Relaxed structures: Ba2STe

Biaxial strain was applied to Ba2STe in the (0001) plane. Positive strain is tensile. Indices refer to the conventional cell of the ordered crystal (R-3m). On the cubic axes of the simpler crystal in which S and Te aren't told apart, (0001) is of the type {111}. The atoms and the rest of the lattice relaxed, so that the only stress is the imposed one.

Ba2STe (R-3m), relaxed in PBEsol+D3 (GPAW):
{"group": "R-3m", "cell": {"a": 4.652, "c": 23.012}, "sites": [["Ba", "6c", 0, 0, 0.2422], ["S", "3b", 0, 0, 0.5], ["Te", "3a", 0, 0, 0]]}

Ba2STe (R-3m), -1.5% biaxial strain in the (0001) plane, relaxed in r2SCAN (VASP):
{"group": "R-3m", "cell": {"a": 4.679, "c": 23.78}, "sites": [["Ba", "6c", 0, 0, 0.2425], ["S", "3b", 0, 0, 0.5], ["Te", "3a", 0, 0, 0]]}

Ba2STe (R-3m), -1.5% biaxial strain in the (0001) plane, relaxed in PBEsol (Quantum ESPRESSO):
{"group": "R-3m", "cell": {"a": 4.609, "c": 23.489}, "sites": [["Ba", "6c", 0, 0, 0.2424], ["S", "3b", 0, 0, 0.5], ["Te", "3a", 0, 0, 0]]}

Ba2STe (R-3m), -1.5% biaxial strain in the (0001) plane, relaxed in PBEsol+D3 (GPAW):
{"group": "R-3m", "cell": {"a": 4.582, "c": 23.37}, "sites": [["Ba", "6c", 0, 0, 0.2423], ["S", "3b", 0, 0, 0.5], ["Te", "3a", 0, 0, 0]]}

Ba2STe (R-3m), -0.75% biaxial strain in the (0001) plane, relaxed in r2SCAN (VASP):
{"group": "R-3m", "cell": {"a": 4.715, "c": 23.618}, "sites": [["Ba", "6c", 0, 0, 0.2424], ["S", "3b", 0, 0, 0.5], ["Te", "3a", 0, 0, 0]]}

Ba2STe (R-3m), -0.75% biaxial strain in the (0001) plane, relaxed in PBEsol (Quantum ESPRESSO):
{"group": "R-3m", "cell": {"a": 4.644, "c": 23.319}, "sites": [["Ba", "6c", 0, 0, 0.2423], ["S", "3b", 0, 0, 0.5], ["Te", "3a", 0, 0, 0]]}

Ba2STe (R-3m), -0.75% biaxial strain in the (0001) plane, relaxed in PBEsol+D3 (GPAW):
{"group": "R-3m", "cell": {"a": 4.617, "c": 23.192}, "sites": [["Ba", "6c", 0, 0, 0.2422], ["S", "3b", 0, 0, 0.5], ["Te", "3a", 0, 0, 0]]}

Ba2STe (R-3m), +0.75% biaxial strain in the (0001) plane, relaxed in r2SCAN (VASP):
{"group": "R-3m", "cell": {"a": 4.786, "c": 23.29}, "sites": [["Ba", "6c", 0, 0, 0.2424], ["S", "3b", 0, 0, 0.5], ["Te", "3a", 0, 0, 0]]}

Ba2STe (R-3m), +0.75% biaxial strain in the (0001) plane, relaxed in PBEsol (Quantum ESPRESSO):
{"group": "R-3m", "cell": {"a": 4.714, "c": 22.971}, "sites": [["Ba", "6c", 0, 0, 0.2422], ["S", "3b", 0, 0, 0.5], ["Te", "3a", 0, 0, 0]]}

Ba2STe (R-3m), +0.75% biaxial strain in the (0001) plane, relaxed in PBEsol+D3 (GPAW):
{"group": "R-3m", "cell": {"a": 4.687, "c": 22.829}, "sites": [["Ba", "6c", 0, 0, 0.2421], ["S", "3b", 0, 0, 0.5], ["Te", "3a", 0, 0, 0]]}

Ba2STe (R-3m), +1.5% biaxial strain in the (0001) plane, relaxed in r2SCAN (VASP):
{"group": "R-3m", "cell": {"a": 4.822, "c": 23.124}, "sites": [["Ba", "6c", 0, 0, 0.2423], ["S", "3b", 0, 0, 0.5], ["Te", "3a", 0, 0, 0]]}

Ba2STe (R-3m), +1.5% biaxial strain in the (0001) plane, relaxed in PBEsol (Quantum ESPRESSO):
{"group": "R-3m", "cell": {"a": 4.749, "c": 22.794}, "sites": [["Ba", "6c", 0, 0, 0.2422], ["S", "3b", 0, 0, 0.5], ["Te", "3a", 0, 0, 0]]}

Ba2STe (R-3m), +1.5% biaxial strain in the (0001) plane, relaxed in PBEsol+D3 (GPAW):
{"group": "R-3m", "cell": {"a": 4.722, "c": 22.644}, "sites": [["Ba", "6c", 0, 0, 0.2421], ["S", "3b", 0, 0, 0.5], ["Te", "3a", 0, 0, 0]]}

Ba2STe (R-3m), +1.5% biaxial strain in the (0001) plane, other dimensions held, relaxed in r2SCAN (VASP):
{"group": "R-3m", "cell": {"a": 4.822, "c": 23.454}, "sites": [["Ba", "6c", 0, 0, 0.2425], ["S", "3b", 0, 0, 0.5], ["Te", "3a", 0, 0, 0]]}

Ba2STe (R-3m), +1.5% biaxial strain in the (0001) plane, other dimensions held, relaxed in PBEsol (Quantum ESPRESSO):
{"group": "R-3m", "cell": {"a": 4.749, "c": 23.146}, "sites": [["Ba", "6c", 0, 0, 0.2424], ["S", "3b", 0, 0, 0.5], ["Te", "3a", 0, 0, 0]]}

Ba2STe (R-3m), +1.5% biaxial strain in the (0001) plane, other dimensions held, relaxed in PBEsol+D3 (GPAW):
{"group": "R-3m", "cell": {"a": 4.722, "c": 23.013}, "sites": [["Ba", "6c", 0, 0, 0.2422], ["S", "3b", 0, 0, 0.5], ["Te", "3a", 0, 0, 0]]}
